Relaxed structures: Si4H

The hydrogen that caps both faces of a (111) film of Si was replaced by F, Cl or Br. The film has 10 atoms in its cell. They relaxed, at the in-plane lattice that an earlier step gave it.

A sheet of Si4H, relaxed in PBEsol (VASP):
10
Lattice="3.8412 0 0 -1.9206 3.3266 0 0 0 26.1481" pbc="T T F"
H 0 2.218 6.494
Si 0 2.218 8.002
Si 0 0 8.763
Si 0 0 11.113
Si 1.921 1.109 11.898
Si 1.921 1.109 14.25
Si 0 2.218 15.035
Si 0 2.218 17.385
Si 0 0 18.146
H 0 0 19.654

A sheet of Si4H, with F for the outermost H, relaxed in PBEsol (VASP):
10
Lattice="3.8412 0 0 -1.9206 3.3266 0 0 0 26.4298" pbc="T T F"
F 0 2.218 6.526
Si 0 2.218 8.146
Si 0 0 8.901
Si 0 0 11.256
Si 1.921 1.109 12.039
Si 1.921 1.109 14.39
Si 0 2.218 15.174
Si 0 2.218 17.529
Si 0 0 18.284
F 0 0 19.903

A sheet of Si4H, with Cl for the outermost H, relaxed in PBEsol (VASP):
10
Lattice="3.8412 0 0 -1.9206 3.3266 0 0 0 27.3298" pbc="T T F"
Cl 0 2.218 6.519
Si 0 2.218 8.582
Si 0 0 9.351
Si 0 0 11.705
Si 1.921 1.109 12.489
Si 1.921 1.109 14.84
Si 0 2.218 15.625
Si 0 2.218 17.979
Si 0 0 18.748
Cl 0 0 20.811

A sheet of Si4H, with Br for the outermost H, relaxed in PBEsol (VASP):
10
Lattice="3.8412 0 0 -1.9206 3.3266 0 0 0 27.6898" pbc="T T F"
Br 0 2.218 6.533
Si 0 2.218 8.762
Si 0 0 9.529
Si 0 0 11.884
Si 1.921 1.109 12.669
Si 1.921 1.109 15.021
Si 0 2.218 15.806
Si 0 2.218 18.161
Si 0 0 18.928
Br 0 0 21.157
